Monoclinic In5Al3As2Sb6 from first principles

The starting structure is that of InSb (F-43m), with 1/4 of the Sb replaced by As and 3/8 of the In replaced by Al in one ordered arrangement.

We optimised the atoms and lattice with plane-wave PBEsol in our DFT code, keeping the symmetry. We then ran r2SCAN (VASP) on the result. For comparison we relaxed it with the machine-learned potential PET-OMat-S.

Computing times, on virtual CPUs of a shared Intel Xeon (Granite Rapids) server
Method | k-points | One run
PBEsol (our DFT code) | 3×6×2 | 2.2 min on 2 CPUs
r2SCAN (VASP) | 3×6×2 | not given
PBE0 (VASP) | 2×3×1 | not given
PET-OMat-S | n/a | under 1 s on 1 CPU
One run is the wall time to compute the 16-atom cell from scratch, at fixed geometry with those k-points, plus any analysis of its bands, orbitals and charges, which differs between methods.

Property | Method and value
Band gap (eV) | PBEsol gives 0.00, r2SCAN gives 0.41
Formation energy (eV/atom) | PBEsol gives −0.113, PET-OMat-S gives −0.149
Volume per atom (Å³) | PBEsol gives 30.74, PET-OMat-S gives 32.16
Bulk modulus (GPa) | PBEsol gives 47, PET-OMat-S gives 43

It has no band gap in PBEsol.

At 0 K, PBEsol finds no imaginary vibration at the zone centre.

Monoclinic, Pm (No. 6), with a = 8.886 Å, b = 4.431 Å, c = 12.491 Å, β = 90.0°
Al 1b (0.731, 1/2, 0.7590), 1a (0.502, 0, 0.9876), 1b (0.267, 1/2, 0.2506)
As 1b (0.509, 1/2, 0.8839), 1b (0.491, 1/2, 0.3696)
In 1a (0.005, 0, 0.0042), 1b (0.736, 1/2, 0.2509), 1a (0.994, 0, 0.5046), 1a (0.498, 0, 0.4872), 1b (0.267, 1/2, 0.7592)
Sb 1b (0.009, 1/2, 0.3671), 1a (0.737, 0, 0.6360), 1b (0.991, 1/2, 0.8695), 1a (0.736, 0, 0.1174), 1a (0.270, 0, 0.1270), 1a (0.256, 0, 0.6263)